TaW2VP4 (P-6m2)

TaW2VP4 was modelled from TaW2MoP4 (P-6m2; itself made from MoP by substitution) by replacing Mo by V.

How was it computed?
Structure relaxed by r2SCAN in our DFT code. Relaxed separately: PBEsol (our DFT code).

Computing times, on virtual CPUs of a shared AMD EPYC server
Method | k-points | One run
r2SCAN (our DFT code) | 14×14×3 | 44 s on 1 CPU
PBEsol (our DFT code) | 14×14×3 | 22 s on 1 CPU
mBEEF (VASP) | 14×14×3 | not given
r2SCAN+SOC (our DFT code) | 14×14×3 | 1.8 min on 1 CPU
HSE06 (our DFT code) | 11×11×3 | 37 s on 6 CPUs
PBEsol+DMFT (w2dynamics) | 16×16×4 | not given
One run is the wall time to compute the 8-atom cell from scratch, at fixed geometry with those k-points, plus any analysis of its bands, orbitals and charges, which differs between methods. DMFT's k-points and times are for primitive cells, which can have fewer atoms, and one run covers its bands and all the iterations of its loop.

The formation energy's elemental references include orthorhombic P. The resistivity is only the part that phonons cause in a perfect, ordered crystal, by the Boltzmann equation with harmonic phonons and no thermal expansion. In tests, half of 74 compounds measured 1.1 to 2 times r2SCAN's value, or 1.2 to 2.1 times PBEsol's, in part from their defects. A quarter measured more, carbides often several times as much, and a few about a third less than was computed. Spin-orbit coupling is left out, and can matter with Ta or W: in tests with Ta, W, Re, Ir and Pt, leaving it out put the resistivity 4 to 36% low. The mean over directions is the inverse of the mean conductivity, and is near a polycrystal's value.

What does the calculation predict?
Formation energy (eV/atom): r2SCAN gives −0.699, PBEsol gives −0.753
Volume per atom (Å³): r2SCAN gives 14.48, PBEsol gives 14.21
Resistivity from phonons at 300 K (mean over directions), in μΩ cm: r2SCAN gives 18.5, PBEsol gives 15.8
Bulk modulus (GPa): PBEsol gives 228

It has no band gap in r2SCAN, and the states at the Fermi level are mainly W d and V d. It has none in HSE06 either. Dynamical mean-field theory (PBEsol+DMFT in w2dynamics; U = 4.9 eV and J = 0.64 eV on V d; a static U of 2 eV on P p) describes the paramagnet at 600 K. Such results depend on U and J, and some true Mott insulators stay metals. The paramagnet is a Fermi liquid. It has a mass enhancement of 1.1 and no large unscreened d moment.

What is known of its stability?
At 0 K, r2SCAN finds no imaginary vibration in a supercell of 400 atoms.

Where are the atoms?
The crystal is hexagonal (P-6m2). Its primitive cell in fractional coordinates:
a, b, c = 3.232, 3.232, 12.799 Å; α, β, γ = 90°, 90°, 120°
P 0.3333 0.6667 0.8825
P 0.3333 0.6667 0.1175
P 0.3333 0.6667 0.3679
P 0.3333 0.6667 0.6321
V 0 0 0
Ta 0 0 0.5
W 0 0 0.7562
W 0 0 0.2438